Trigonal AuAgInSn from first principles

The starting structure is that of AuSn (P6_3/mmc), with 1/2 of the Sn replaced by Ag and 1/2 of the Au replaced by In in one ordered arrangement.

Method
We optimised the atoms and lattice with plane-wave PBEsol in Quantum ESPRESSO, keeping the symmetry. For comparison we relaxed it with the machine-learned potential MACE-MPA-0.

Computing times, on virtual CPUs of a shared server
Method | k-points | One run
PBEsol (Quantum ESPRESSO) | 10×10×7 | 2.6 min on 4 CPUs
r2SCAN (VASP) | 10×10×7 | not given
MACE-MPA-0 | n/a | under 1 s on 1 CPU
One run is the wall time to compute the 4-atom cell from scratch, at fixed geometry with those k-points, plus any analysis of its bands, orbitals and charges, which differs between methods.

A machine-learned potential finds that this structure, once disturbed, distorts and gains at least 49 meV per atom. The density of states is a broadened average over interpolated bands, and can be 20% or more from the value at the Fermi level itself. The Fermi velocity is from interpolated bands, which at times puts it 10 to 20% too low.

Structure
The crystal is trigonal (P3m1). Its primitive cell in POSCAR format:
AuAgInSn
1.0
4.3448 0 0
-2.1724 3.7627 0
0 0 5.5671
Ag In Sn Au
1 1 1 1
Direct
0 0 0.7725
0.3333 0.6667 0.5199
0.6667 0.3333 0.1999
0.3333 0.6667 0.0078

Stability
At 0 K, MACE-MPA-0 finds no imaginary vibration in a supercell of 32 atoms.

Properties
Property | Method and value
Formation energy (eV/atom) | PBEsol gives −0.011, MACE-MPA-0 gives −0.022
Volume per atom (Å³) | PBEsol gives 22.75, MACE-MPA-0 gives 25.06
Bulk modulus (GPa) | MACE-MPA-0 gives 42
Density of states at E_F (states/eV per atom) | PBEsol gives 0.33
Mean Fermi velocity (10⁵ m/s) | PBEsol gives 9.7

It has no band gap in PBEsol.